Relaxed structures: Ge3Si2C7

Biaxial strain was applied to Ge3Si2C7 in the (100) plane. Positive strain is tensile. Indices refer to the conventional cell of the ordered crystal (Cm). The atoms and the rest of the lattice relaxed, so that the only stress is the imposed one.

Ge3Si2C7 (Cm), -1.2% biaxial strain in the (100) plane, relaxed in PBE (VASP):
{"group": "Cm", "cell": {"a": 18.489, "b": 2.83, "c": 5.021, "beta": 97.17}, "sites": [["C", "2a", 0.0401, 0.5, 0.5982], ["C", "2a", 0.0645, 0, 0.7577], ["C", "2a", 0.0765, 0.5, 0.3458], ["C", "2a", 0.1489, 0, 0.8122], ["C", "2a", 0.1576, 0.5, 0.376], ["C", "2a", 0.1872, 0, 0.5467], ["C", "2a", 0.2676, 0, 0.6015], ["Ge", "2a", 0.0225, 0, 0.1111], ["Ge", "2a", 0.3185, 0.5, 0.0657], ["Ge", "2a", 0.3388, 0.5, 0.597], ["Si", "2a", 0.1891, 0.5, 0.0261], ["Si", "2a", 0.4387, 0, 0.412]]}

Ge3Si2C7 (Cm), +1.2% biaxial strain in the (100) plane, relaxed in PBE (VASP):
{"group": "Cm", "cell": {"a": 18.455, "b": 2.899, "c": 5.135, "beta": 93.83}, "sites": [["C", "2a", 0.0398, 0.5, 0.6208], ["C", "2a", 0.064, 0, 0.7756], ["C", "2a", 0.0769, 0.5, 0.3641], ["C", "2a", 0.1486, 0, 0.8144], ["C", "2a", 0.1575, 0.5, 0.3761], ["C", "2a", 0.1866, 0, 0.5405], ["C", "2a", 0.2663, 0, 0.5705], ["Ge", "2a", 0.026, 0, 0.145], ["Ge", "2a", 0.3192, 0.5, 0.039], ["Ge", "2a", 0.3338, 0.5, 0.5553], ["Si", "2a", 0.189, 0.5, 0.0181], ["Si", "2a", 0.4423, 0, 0.4308]]}

Ge3Si2C7 (Cm), +2.4% biaxial strain in the (100) plane, relaxed in PBE (VASP):
{"group": "Cm", "cell": {"a": 18.427, "b": 2.933, "c": 5.196, "beta": 93.17}, "sites": [["C", "2a", 0.0396, 0.5, 0.6246], ["C", "2a", 0.064, 0, 0.7787], ["C", "2a", 0.0768, 0.5, 0.3683], ["C", "2a", 0.1487, 0, 0.814], ["C", "2a", 0.1574, 0.5, 0.3756], ["C", "2a", 0.1867, 0, 0.5395], ["C", "2a", 0.2663, 0, 0.5629], ["Ge", "2a", 0.0264, 0, 0.1517], ["Ge", "2a", 0.3196, 0.5, 0.0349], ["Ge", "2a", 0.3327, 0.5, 0.5488], ["Si", "2a", 0.1889, 0.5, 0.0159], ["Si", "2a", 0.4428, 0, 0.4352]]}

Ge3Si2C7 (Cm), +2.4% biaxial strain in the (100) plane, other dimensions held, relaxed in PBE (VASP):
{"group": "Cm", "cell": {"a": 18.455, "b": 2.933, "c": 5.202, "beta": 96.49}, "sites": [["C", "2a", 0.0398, 0.5, 0.604], ["C", "2a", 0.0646, 0, 0.7628], ["C", "2a", 0.0762, 0.5, 0.3547], ["C", "2a", 0.1492, 0, 0.8116], ["C", "2a", 0.1571, 0.5, 0.3753], ["C", "2a", 0.1873, 0, 0.5455], ["C", "2a", 0.2673, 0, 0.5869], ["Ge", "2a", 0.0247, 0, 0.1272], ["Ge", "2a", 0.3201, 0.5, 0.0573], ["Ge", "2a", 0.3354, 0.5, 0.5849], ["Si", "2a", 0.1887, 0.5, 0.0218], ["Si", "2a", 0.4394, 0, 0.418]]}
